Crystal record: Ta3Fe5B2 (P4/mbm)

The starting structure is that of Ta3Ru5B2 (P4/mbm), with Ru replaced by Fe.

Method
VASP relaxed the atoms and the lattice in PBE, with PBE PAW potentials (B, Fe_pv, Ta_pv), a 520 eV cutoff, Gaussian smearing of 0.1 eV and 3×3×9 k-points along the computed cell's own vectors. The spins are collinear and spin–orbit coupling is left out, so no moment has an orbital part. An atom's moment is the part within a sphere round it, so the atoms' moments needn't add up to the cell's. In a test, a search of spin orders like the one below ended with antiparallel spins for three in four known antiferromagnets, and with parallel ones for seven in eight ferromagnets.

Computing times, on virtual CPUs of a shared Intel Xeon server
Method | k-points | Work | Runs | Total CPU time
PBE (VASP) | 3×3×9 | 1 cell of 20 atoms, relaxed | 8 | 6.3 h
A total includes any relaxation, mostly from another method's geometry, and further runs for band edges, spin states, other properties or references, whose cells and meshes can differ.

The PBE formation energy is against the pure elements, each relaxed by the same method, and has no fitted corrections. In a test on known compounds, such values lay typically 0.05 eV per atom from measured enthalpies, and over 0.18 in one case of ten. It doesn't show whether the crystal is stable against other compounds.

Results
Property | Method and value
Net spin moment of the 20-atom cell | PBE gives 0.41 μB
Formation energy | PBE gives −0.445 eV/atom
Volume | PBE gives 11.44 Å³ per atom

In PBE the state given has antiparallel spins that don't cancel, and no gap or one of under 0.1 eV. Its spins started with sizes of 3 μB on Fe. The crystal was first relaxed from a start with parallel spins, and two other patterns of signs were then tried at that geometry. The lower lay 1 meV per atom of Fe below the first state, so it was relaxed in its turn and is the one given. The first had parallel spins, with a net moment of 0.51 μB for this cell. So small a difference leaves the true order open. The relaxation kept the symmetry of the atoms and their starting spins. Any distortions of under 0.02 Å were then averaged out.

Structure
The crystal is tetragonal (P4/mbm). Its 20-atom cell in POSCAR format:
Ta3Fe5B2
1.0
8.7499 0 0
0 8.7499 0
0 0 2.988
B Fe Ta
4 10 6
Direct
0.619 0.881 0
0.381 0.119 0
0.119 0.619 0
0.881 0.381 0
0.5704 0.7223 0.5
0.4296 0.2777 0.5
0.0704 0.7777 0.5
0.9296 0.2223 0.5
0.2777 0.5704 0.5
0.7223 0.4296 0.5
0.2223 0.0704 0.5
0.7777 0.9296 0.5
0.5 0 0.5
0 0.5 0.5
0.825 0.675 0
0.175 0.325 0
0.325 0.825 0
0.675 0.175 0
0.5 0.5 0
0 0 0

Spin moments in μB, in the same order of atoms:
PBE: 0.00 0.00 0.00 0.00 0.26 −0.02 0.11 −0.26 0.08 0.29 0.14 −0.34 0.24 0.00 0.00 0.00 −0.02 0.00 −0.04 0.02